Crystal record: SrEuPd4Sn4 (P4mm)

SrEuPd4Sn4 was derived from SrAu2Sn2 (P4/nmm) by making a 1 + 1 superlattice of Sr and La (001) planes, then replacing La by Eu, then replacing Au by Pd.

VASP relaxed the cell in PBEsol, with PBE PAW potentials (Sr_sv, Pd, Sn_d, Eu), a 500 eV cutoff, Gaussian smearing of 0.1 eV. A copy was also relaxed with the machine-learned potential SevenNet-l3i5 and r2SCAN (VASP).

Computing times, on virtual CPUs of a shared AMD EPYC server
Method | k-points | One run
PBEsol (VASP) | 7×7×3 | 5.9 min on 16 CPUs
r2SCAN (VASP) | 7×7×3 | 10 min on 16 CPUs
SevenNet-l3i5 | n/a | under 1 s on 1 CPU
One run is the wall time to compute the 10-atom cell from scratch, at fixed geometry with those k-points, plus any analysis of its bands, orbitals and charges, which differs between methods.

A machine-learned potential finds that this structure, once disturbed, distorts and gains at least 8 meV per atom. In a related crystal, the density of states at E_F still moved on a denser k-mesh. PBEsol: Without U the 4f levels lie too near the Fermi level. r2SCAN: Without U the 4f levels lie too near the Fermi level. The density of states is a broadened average over interpolated bands, and can be 20% or more from the value at the Fermi level itself. The spins were started parallel, and another order may lie lower.

{"space_group": "P4mm (No. 99)", "abc_angstrom": [4.582, 4.582, 10.654], "angles": [90, 90, 90], "sites": [["Eu", "1b", 0.5, 0.5, 0.2459], ["Sr", "1a", 0, 0, 0.7546], ["Sn", "2c", 0, 0.5, 0.4971], ["Sn", "1b", 0.5, 0.5, 0.8773], ["Sn", "1a", 0, 0, 0.1254], ["Pd", "2c", 0, 0.5, 0.0027], ["Pd", "1b", 0.5, 0.5, 0.6297], ["Pd", "1a", 0, 0, 0.3676]]}

At 0 K, SevenNet-l3i5 finds a vibration that is very soft or unstable.

Property | PBEsol | SevenNet-l3i5 | r2SCAN
Formation energy (eV/atom) | −0.757 | −0.733 | −0.761
Spin moment per atom (μB) | 0.69 | n/a | 0.70
Volume per atom (Å³) | 22.37 | 23.69 | 23.02
Density of states at E_F (states/eV per atom) | 1.00 | n/a | 0.77

It has no band gap in PBEsol, and the states at the Fermi level are mainly Eu f.